Relaxed structures: ScAgZn2

In ScAgZn2, one Ag atom in 8 was replaced by Mg or Pd. All runs used one cell of 32 atoms, in which the atoms and the lattice relaxed.

ScAgZn2 (F-43m), relaxed in PBEsol:
{"group": "F-43m", "cell": {"a": 6.376}, "sites": [["Ag", "4d", 0.25, 0.25, 0.75], ["Sc", "4a", 0, 0, 0], ["Zn", "4b", 0, 0, 0.5], ["Zn", "4c", 0.25, 0.25, 0.25]]}

ScAgZn2 (F-43m), relaxed in HSE06:
{"group": "F-43m", "cell": {"a": 6.487}, "sites": [["Ag", "4d", 0.25, 0.25, 0.75], ["Sc", "4a", 0, 0, 0], ["Zn", "4b", 0, 0, 0.5], ["Zn", "4c", 0.25, 0.25, 0.25]]}

ScAgZn2 (F-43m), relaxed in HSEsol:
{"group": "F-43m", "cell": {"a": 6.402}, "sites": [["Ag", "4d", 0.25, 0.25, 0.75], ["Sc", "4a", 0, 0, 0], ["Zn", "4b", 0, 0, 0.5], ["Zn", "4c", 0.25, 0.25, 0.25]]}

Mg substituting for Ag in ScAgZn2 (F-43m), 1 in 8, relaxed in r2SCAN:
{"group": "F-43m", "cell": {"a": 12.872}, "sites": [["Ag", "4c", 0.25, 0.25, 0.25], ["Ag", "24f", 0, 0, 0.2481], ["Mg", "4d", 0.25, 0.25, 0.75], ["Sc", "16e", 0.1216, 0.1216, 0.6216], ["Sc", "16e", 0.1256, 0.1256, 0.1256], ["Zn", "4a", 0, 0, 0], ["Zn", "4b", 0, 0, 0.5], ["Zn", "16e", 0.1247, 0.1247, 0.8753], ["Zn", "16e", 0.1253, 0.1253, 0.3747], ["Zn", "24g", 0.0029, 0.25, 0.75]]}

Mg substituting for Ag in ScAgZn2 (F-43m), 1 in 8, relaxed in PBEsol:
{"group": "F-43m", "cell": {"a": 12.775}, "sites": [["Ag", "4c", 0.25, 0.25, 0.25], ["Ag", "24f", 0, 0, 0.2485], ["Mg", "4d", 0.25, 0.25, 0.75], ["Sc", "16e", 0.1218, 0.1218, 0.6218], ["Sc", "16e", 0.1254, 0.1254, 0.1254], ["Zn", "4a", 0, 0, 0], ["Zn", "4b", 0, 0, 0.5], ["Zn", "16e", 0.1243, 0.1243, 0.8757], ["Zn", "16e", 0.1254, 0.1254, 0.3746], ["Zn", "24g", 0.0026, 0.25, 0.75]]}

Mg substituting for Ag in ScAgZn2 (F-43m), 1 in 8, relaxed in HSE06:
{"group": "F-43m", "cell": {"a": 12.995}, "sites": [["Ag", "4c", 0.25, 0.25, 0.25], ["Ag", "24f", 0, 0, 0.2484], ["Mg", "4d", 0.25, 0.25, 0.75], ["Sc", "16e", 0.1217, 0.1217, 0.6217], ["Sc", "16e", 0.1255, 0.1255, 0.1255], ["Zn", "4a", 0, 0, 0], ["Zn", "4b", 0, 0, 0.5], ["Zn", "16e", 0.1245, 0.1245, 0.8755], ["Zn", "16e", 0.1253, 0.1253, 0.3747], ["Zn", "24g", 0.0026, 0.25, 0.75]]}

Mg substituting for Ag in ScAgZn2 (F-43m), 1 in 8, relaxed in HSEsol:
{"group": "F-43m", "cell": {"a": 12.827}, "sites": [["Ag", "4c", 0.25, 0.25, 0.25], ["Ag", "24f", 0, 0, 0.2485], ["Mg", "4d", 0.25, 0.25, 0.75], ["Sc", "16e", 0.1218, 0.1218, 0.6218], ["Sc", "16e", 0.1254, 0.1254, 0.1254], ["Zn", "4a", 0, 0, 0], ["Zn", "4b", 0, 0, 0.5], ["Zn", "16e", 0.1243, 0.1243, 0.8757], ["Zn", "16e", 0.1253, 0.1253, 0.3747], ["Zn", "24g", 0.0024, 0.25, 0.75]]}

Pd substituting for Ag in ScAgZn2 (F-43m), 1 in 8, relaxed in r2SCAN:
{"group": "F-43m", "cell": {"a": 12.826}, "sites": [["Ag", "4c", 0.25, 0.25, 0.25], ["Ag", "24f", 0, 0, 0.2506], ["Pd", "4d", 0.25, 0.25, 0.75], ["Sc", "16e", 0.125, 0.125, 0.125], ["Sc", "16e", 0.1276, 0.1276, 0.6276], ["Zn", "4a", 0, 0, 0], ["Zn", "4b", 0, 0, 0.5], ["Zn", "16e", 0.1248, 0.1248, 0.3752], ["Zn", "16e", 0.1259, 0.1259, 0.8741], ["Zn", "24g", 0.0001, 0.25, 0.75]]}

Pd substituting for Ag in ScAgZn2 (F-43m), 1 in 8, relaxed in PBEsol:
{"group": "F-43m", "cell": {"a": 12.729}, "sites": [["Ag", "4c", 0.25, 0.25, 0.25], ["Ag", "24f", 0, 0, 0.2505], ["Pd", "4d", 0.25, 0.25, 0.75], ["Sc", "16e", 0.125, 0.125, 0.125], ["Sc", "16e", 0.1273, 0.1273, 0.6273], ["Zn", "4a", 0, 0, 0], ["Zn", "4b", 0, 0, 0.5], ["Zn", "16e", 0.1249, 0.1249, 0.3751], ["Zn", "16e", 0.126, 0.126, 0.874], ["Zn", "24g", 0.0002, 0.25, 0.75]]}

Pd substituting for Ag in ScAgZn2 (F-43m), 1 in 8, relaxed in HSE06:
{"group": "F-43m", "cell": {"a": 12.946}, "sites": [["Ag", "4c", 0.25, 0.25, 0.25], ["Ag", "24f", 0, 0, 0.2507], ["Pd", "4d", 0.25, 0.25, 0.75], ["Sc", "16e", 0.125, 0.125, 0.125], ["Sc", "16e", 0.1281, 0.1281, 0.6281], ["Zn", "4a", 0, 0, 0], ["Zn", "4b", 0, 0, 0.5], ["Zn", "16e", 0.1249, 0.1249, 0.3751], ["Zn", "16e", 0.126, 0.126, 0.874], ["Zn", "24g", 0.0002, 0.25, 0.25]]}

Pd substituting for Ag in ScAgZn2 (F-43m), 1 in 8, relaxed in HSEsol:
{"group": "F-43m", "cell": {"a": 12.778}, "sites": [["Ag", "4c", 0.25, 0.25, 0.25], ["Ag", "24f", 0, 0, 0.2506], ["Pd", "4d", 0.25, 0.25, 0.75], ["Sc", "16e", 0.1251, 0.1251, 0.1251], ["Sc", "16e", 0.1278, 0.1278, 0.6278], ["Zn", "4a", 0, 0, 0], ["Zn", "4b", 0, 0, 0.5], ["Zn", "16e", 0.1248, 0.1248, 0.3752], ["Zn", "16e", 0.1259, 0.1259, 0.8741], ["Zn", "24g", 0, 0.25, 0.75]]}
